Relaxed structures: MgAg2SnSe4

In MgAg2SnSe4, every Mg atom was replaced by Ca, Co or Cu. Each began in the structure of MgAg2SnSe4, and the atoms and the lattice relaxed within its symmetry.

MgAg2SnSe4 (I-4), relaxed in PBEsol (our DFT code):
{"group": "I-4", "cell": {"a": 6.015, "c": 11.806}, "sites": [["Ag", "2a", 0, 0, 0], ["Ag", "2d", 0, 0.5, 0.75], ["Mg", "2b", 0, 0, 0.5], ["Se", "8g", 0.2446, 0.2523, 0.3754], ["Sn", "2c", 0, 0.5, 0.25]]}

CaAg2SnSe4 (I-4), relaxed in PBEsol (our DFT code):
{"group": "I-4", "cell": {"a": 6.025, "c": 12.609}, "sites": [["Ag", "2a", 0, 0, 0], ["Ag", "2d", 0, 0.5, 0.75], ["Ca", "2b", 0, 0, 0.5], ["Se", "8g", 0.2298, 0.7606, 0.133], ["Sn", "2c", 0, 0.5, 0.25]]}

CoAg2SnSe4 (I-4), spin-polarized, not the ground state, relaxed in r2SCAN (VASP):
{"group": "I-4", "cell": {"a": 6.025, "c": 11.401}, "sites": [["Ag", "2a", 0, 0, 0], ["Ag", "2d", 0, 0.5, 0.75], ["Co", "2b", 0, 0, 0.5], ["Se", "8g", 0.227, 0.2387, 0.3819], ["Sn", "2c", 0, 0.5, 0.25]]}
